Relaxed structures: ZrO2

Biaxial strain was applied to ZrO2 in the (001) plane. Positive strain is tensile. The atoms and the rest of the lattice relaxed, so that the only stress is the imposed one.

ZrO2 (P42/mnm), -0.75% biaxial strain in the (001) plane, relaxed in PBEsol (VASP):
{"group": "P4_2/mnm", "cell": {"a": 4.817, "c": 3.259}, "sites": [["O", "4g", 0.1941, 0.1941, 0.5], ["Zr", "2a", 0, 0, 0]]}

ZrO2 (P42/mnm), -0.75% biaxial strain in the (001) plane, relaxed in PBE (GPAW):
{"group": "P4_2/mnm", "cell": {"a": 4.853, "c": 3.272}, "sites": [["O", "4g", 0.194, 0.194, 0.5], ["Zr", "2a", 0, 0, 0]]}

ZrO2 (P42/mnm), -1.5% biaxial strain in the (001) plane, relaxed in PBEsol (VASP):
{"group": "P4_2/mnm", "cell": {"a": 4.781, "c": 3.277}, "sites": [["O", "4g", 0.1937, 0.1937, 0.5], ["Zr", "2a", 0, 0, 0]]}

ZrO2 (P42/mnm), -1.5% biaxial strain in the (001) plane, relaxed in PBE (GPAW):
{"group": "P4_2/mnm", "cell": {"a": 4.817, "c": 3.288}, "sites": [["O", "4g", 0.1938, 0.1938, 0.5], ["Zr", "2a", 0, 0, 0]]}

ZrO2 (P42/mnm), -2.25% biaxial strain in the (001) plane, relaxed in PBEsol (VASP):
{"group": "P4_2/mnm", "cell": {"a": 4.744, "c": 3.295}, "sites": [["O", "4g", 0.1933, 0.1933, 0.5], ["Zr", "2a", 0, 0, 0]]}

ZrO2 (P42/mnm), -2.25% biaxial strain in the (001) plane, relaxed in PBE (GPAW):
{"group": "P4_2/mnm", "cell": {"a": 4.78, "c": 3.305}, "sites": [["O", "4g", 0.1935, 0.1935, 0.5], ["Zr", "2a", 0, 0, 0]]}

ZrO2 (P42/mnm), -2.25% biaxial strain in the (001) plane, other dimensions held, relaxed in PBEsol (VASP):
{"group": "P4_2/mnm", "cell": {"a": 4.744, "c": 3.243}, "sites": [["O", "4g", 0.1941, 0.1941, 0.5], ["Zr", "2a", 0, 0, 0]]}

ZrO2 (P42/mnm), -2.25% biaxial strain in the (001) plane, other dimensions held, relaxed in PBE (GPAW):
{"group": "P4_2/mnm", "cell": {"a": 4.78, "c": 3.256}, "sites": [["O", "4g", 0.1942, 0.1942, 0.5], ["Zr", "2a", 0, 0, 0]]}
